Crystal record: SbTaF8 (P2/m)

The starting structure is that of VF4 (Pnc2), with V replaced by equal parts of Sb and Ta in one ordered arrangement.

Structure relaxed by PBE+D3(BJ) in our DFT code. Also run on that structure: the hybrid PBE0@PBE (GPAW). Relaxed separately: the machine-learned potential SevenNet-0+D3(BJ).

Computing times, on virtual CPUs of a shared Intel Xeon (Granite Rapids) server
Method | k-points | One run
PBE+D3(BJ) (our DFT code) | 5×4×5 | 63 s on 1 CPU
r2SCAN (our DFT code) | 5×4×5 | 45 s on 1 CPU
PBE0@PBE (GPAW) | 3×2×3 | not given
SevenNet-0+D3(BJ) | n/a | under 1 s on 1 CPU
One run is the wall time to compute the 10-atom cell from scratch, at fixed geometry with those k-points, plus any analysis of its bands, orbitals and charges, which differs between methods.

A machine-learned potential finds that this structure, once disturbed, distorts and gains at least 125 meV per atom. The PBE0@PBE k-mesh misses a band edge, which was reached by a step of 0.28 eV along the PBE+D3(BJ) bands.

Property | Method and value
Band gap (eV) | PBE+D3(BJ) gives 2.39, PBE0@PBE gives 4.65
Formation energy (eV/atom) | PBE+D3(BJ) gives −2.699, SevenNet-0+D3(BJ) gives −2.702
Volume per atom (Å³) | PBE+D3(BJ) gives 15.53, SevenNet-0+D3(BJ) gives 14.84
Bulk modulus (GPa) | SevenNet-0+D3(BJ) gives 25
Harmonic-mean electron mass (m_e) | PBE+D3(BJ) gives 1.124
Harmonic-mean hole mass (m_e) | PBE+D3(BJ) gives 1.35

In PBE+D3(BJ) the gap is indirect; the valence edge is mainly F p and Sb s; the conduction edge is mainly Sb p and Ta d.

At 0 K, SevenNet-0+D3(BJ) finds it unstable, with imaginary vibration at the zone centre (down to 122i cm⁻¹).

The crystal is monoclinic (P2/m). Its primitive cell in extended XYZ format, in Å:
10
Lattice="4.9372 0 0.26 0 6.6478 0 0.2749 0 4.7457" pbc="T T T"
F 1.32 3.324 1.562
F 1.59 1.379 4.127
F 1.59 5.269 4.127
F 1.4 0 1.676
F 3.812 0 3.33
F 3.622 5.269 0.879
F 3.622 1.379 0.879
F 3.892 3.324 3.444
Sb 0 3.324 0
Ta 2.469 0 0.13